Relaxed structures: Au

Films of Au with (11-20) faces were cut to different thicknesses. Each has the bulk's composition, and bare surfaces. The in-plane lattice was held at the bulk's, and all atoms relaxed.

Au (P63/mmc), relaxed in OFR2 (VASP):
{"group": "P6_3/mmc", "cell": {"a": 2.873, "c": 4.818}, "sites": [["Au", "2d", "1/3", "2/3", 0.75]]}

The (11-20) surface of Au (P63/mmc), 4.3 Å film, relaxed in PBEsol (VASP):
6
Lattice="4.7874 0 0 0 4.9641 0 0 0 15.8465" pbc="T T F"
Au 1.197 0.699 6.553
Au 3.591 4.265 6.553
Au 3.591 1.772 7.923
Au 1.197 3.192 7.923
Au 1.197 0.699 9.294
Au 3.591 4.265 9.294

The (11-20) surface of Au (P63/mmc), 5.7 Å film, relaxed in PBEsol (VASP):
8
Lattice="4.7874 0 0 0 4.9641 0 0 0 17.2698" pbc="T T F"
Au 1.197 0.708 6.665
Au 3.591 4.256 6.665
Au 3.591 1.764 7.741
Au 1.197 3.2 7.741
Au 1.197 0.718 9.529
Au 3.591 4.246 9.529
Au 3.591 1.774 10.605
Au 1.197 3.191 10.605

The (11-20) surface of Au (P63/mmc), 7.1 Å film, relaxed in r2SCAN (VASP):
10
Lattice="4.8467 0 0 0 5.0217 0 0 0 18.693" pbc="T T F"
Au 1.212 0.724 6.571
Au 3.635 4.297 6.571
Au 3.635 1.759 7.772
Au 1.212 3.263 7.772
Au 1.212 0.832 9.347
Au 3.635 4.19 9.347
Au 3.635 1.759 10.921
Au 1.212 3.263 10.921
Au 1.212 0.724 12.122
Au 3.635 4.297 12.122

The (11-20) surface of Au (P63/mmc), 7.1 Å film, relaxed in PBEsol (VASP):
10
Lattice="4.7874 0 0 0 4.9641 0 0 0 18.693" pbc="T T F"
Au 1.197 0.727 6.593
Au 3.591 4.237 6.593
Au 3.591 1.727 7.809
Au 1.197 3.237 7.809
Au 1.197 0.816 9.347
Au 3.591 4.148 9.347
Au 3.591 1.727 10.884
Au 1.197 3.237 10.884
Au 1.197 0.727 12.1
Au 3.591 4.237 12.1

The (11-20) surface of Au (P63/mmc), 8.5 Å film, relaxed in r2SCAN (VASP):
12
Lattice="4.8467 0 0 0 5.0217 0 0 0 20.1163" pbc="T T F"
Au 1.212 0.713 6.567
Au 3.635 4.309 6.567
Au 3.635 1.764 7.743
Au 1.212 3.258 7.743
Au 1.212 0.855 9.399
Au 3.635 4.166 9.399
Au 3.635 1.655 10.717
Au 1.212 3.366 10.717
Au 1.212 0.747 12.373
Au 3.635 4.274 12.373
Au 3.635 1.798 13.549
Au 1.212 3.224 13.549

The (11-20) surface of Au (P63/mmc), 8.5 Å film, relaxed in PBEsol (VASP):
12
Lattice="4.7874 0 0 0 4.9641 0 0 0 20.1163" pbc="T T F"
Au 1.197 0.718 6.599
Au 3.591 4.246 6.599
Au 3.591 1.729 7.791
Au 1.197 3.235 7.791
Au 1.197 0.839 9.396
Au 3.591 4.125 9.396
Au 3.591 1.643 10.721
Au 1.197 3.321 10.721
Au 1.197 0.753 12.325
Au 3.591 4.211 12.325
Au 3.591 1.764 13.517
Au 1.197 3.2 13.517
